Relaxed structures: Na2AlInSi4O12

Biaxial strain was applied to Na2AlInSi4O12 in the (001) plane. Positive strain is tensile. Indices refer to the conventional cell of the ordered crystal (C2). The atoms and the rest of the lattice relaxed, so that the only stress is the imposed one.

Na2AlInSi4O12 (C2), -1.2% biaxial strain in the (001) plane, relaxed in PBE (VASP):
{"group": "C2", "cell": {"a": 9.689, "b": 8.836, "c": 5.403, "beta": 107.4}, "sites": [["Al", "2b", 0, 0.103, 0.5], ["In", "2a", 0, 0.9023, 0], ["Na", "2a", 0, 0.2995, 0], ["Na", "2b", 0, 0.6972, 0.5], ["O", "4c", 0.1108, 0.0847, 0.8601], ["O", "4c", 0.1165, 0.9263, 0.4132], ["O", "4c", 0.1329, 0.2435, 0.4428], ["O", "4c", 0.1417, 0.5111, 0.2369], ["O", "4c", 0.15, 0.7526, 0.9337], ["O", "4c", 0.1564, 0.4856, 0.7475], ["Si", "4c", 0.2063, 0.4084, 0.5075], ["Si", "4c", 0.2115, 0.5867, 0.0195]]}

Na2AlInSi4O12 (C2), +1.2% biaxial strain in the (001) plane, relaxed in PBE (VASP):
{"group": "C2", "cell": {"a": 9.924, "b": 9.05, "c": 5.378, "beta": 108.6}, "sites": [["Al", "2b", 0, 0.11, 0.5], ["In", "2a", 0, 0.9, 0], ["Na", "2a", 0, 0.2984, 0], ["Na", "2b", 0, 0.6992, 0.5], ["O", "4c", 0.1109, 0.0829, 0.8588], ["O", "4c", 0.118, 0.9255, 0.4109], ["O", "4c", 0.1314, 0.2475, 0.4471], ["O", "4c", 0.1448, 0.5057, 0.2314], ["O", "4c", 0.1488, 0.749, 0.9429], ["O", "4c", 0.1585, 0.4907, 0.7422], ["Si", "4c", 0.2073, 0.4083, 0.5087], ["Si", "4c", 0.2128, 0.5866, 0.0209]]}

Na2AlInSi4O12 (C2), +2.4% biaxial strain in the (001) plane, relaxed in PBE (VASP):
{"group": "C2", "cell": {"a": 10.042, "b": 9.158, "c": 5.369, "beta": 109.28}, "sites": [["Al", "2b", 0, 0.1163, 0.5], ["In", "2a", 0, 0.898, 0], ["Na", "2a", 0, 0.2986, 0], ["Na", "2b", 0, 0.7004, 0.5], ["O", "4c", 0.1108, 0.0823, 0.8564], ["O", "4c", 0.1192, 0.9232, 0.4085], ["O", "4c", 0.13, 0.25, 0.4477], ["O", "4c", 0.1465, 0.5036, 0.2294], ["O", "4c", 0.1484, 0.7468, 0.9464], ["O", "4c", 0.1596, 0.4926, 0.7404], ["Si", "4c", 0.2075, 0.4084, 0.5097], ["Si", "4c", 0.2135, 0.5864, 0.022]]}

Na2AlInSi4O12 (C2), +2.4% biaxial strain in the (001) plane, other dimensions held, relaxed in PBE (VASP):
{"group": "C2", "cell": {"a": 10.042, "b": 9.158, "c": 5.402, "beta": 108.39}, "sites": [["Al", "2b", 0, 0.1156, 0.5], ["In", "2a", 0, 0.8983, 0], ["Na", "2a", 0, 0.3007, 0], ["Na", "2b", 0, 0.6991, 0.5], ["O", "4c", 0.1105, 0.0825, 0.8554], ["O", "4c", 0.1185, 0.9237, 0.4066], ["O", "4c", 0.1303, 0.2507, 0.4489], ["O", "4c", 0.1483, 0.7459, 0.9473], ["O", "4c", 0.1485, 0.5044, 0.2355], ["O", "4c", 0.1614, 0.4913, 0.7464], ["Si", "4c", 0.2087, 0.4086, 0.5127], ["Si", "4c", 0.2145, 0.5862, 0.0247]]}
